Crystal record: Zr4Al2SbP (Pm)

Zr4Al2SbP was built from Zr2AlSb (Pmn21; itself made from ZrSi by substitution) by replacing 50% of the Sb by P in an ordered pattern.

Method
Structure relaxed by PBEsol in the program VASP. Also run on that structure: r2SCAN (VASP). Relaxed separately: the machine-learned potential PET-MAD-S 1.6.

Computing times, on virtual CPUs of a shared server
Method | k-points | One run
PBEsol (VASP) | 9×5×6 | 4.2 min on 1 CPU
r2SCAN (VASP) | 9×5×6 | 3.3 min on 4 CPUs
PET-MAD-S 1.6 | n/a | under 1 s on 1 CPU
One run is the wall time to compute the 8-atom cell from scratch, at fixed geometry with those k-points, plus any analysis of its bands, orbitals and charges, which differs between methods.

The density of states is a broadened average over interpolated bands, and can be 20% or more from the value at the Fermi level itself. The formation energy's elemental references include orthorhombic P.

Structure
{"space_group": "Pm (No. 6)", "abc_angstrom": [5.432, 3.889, 7.236], "angles": [90, 90.16, 90], "sites": [["Al", "1b", 0.3595, 0.5, 0.2124], ["Al", "1a", 0.8374, 0, 0.7975], ["Zr", "1a", 0.1149, 0, 0.4104], ["Zr", "1b", 0.8701, 0.5, 0.0887], ["Zr", "1b", 0.6447, 0.5, 0.5493], ["Zr", "1a", 0.3802, 0, 0.9461], ["P", "1a", 0.6335, 0, 0.2895], ["Sb", "1b", 0.1598, 0.5, 0.7061]]}

Properties
Property | PBEsol | PET-MAD-S 1.6 | r2SCAN
Formation energy (eV/atom) | −0.768 | −0.810 | n/a
Volume per atom (Å³) | 19.11 | 19.60 | n/a
Bulk modulus (GPa) | n/a | 115 | n/a
Density of states within 0.4 eV of E_F (states/eV per atom) | 0.40 | n/a | 0.36

It has no band gap in PBEsol, and the states at the Fermi level are mainly Zr d.

Stability
At 0 K, PET-MAD-S 1.6 finds no imaginary vibration in a supercell of 32 atoms. Its PBEsol energy of mixing from Zr2AlSb and Zr2AlP in the Pmn21 structure is +16 meV/atom.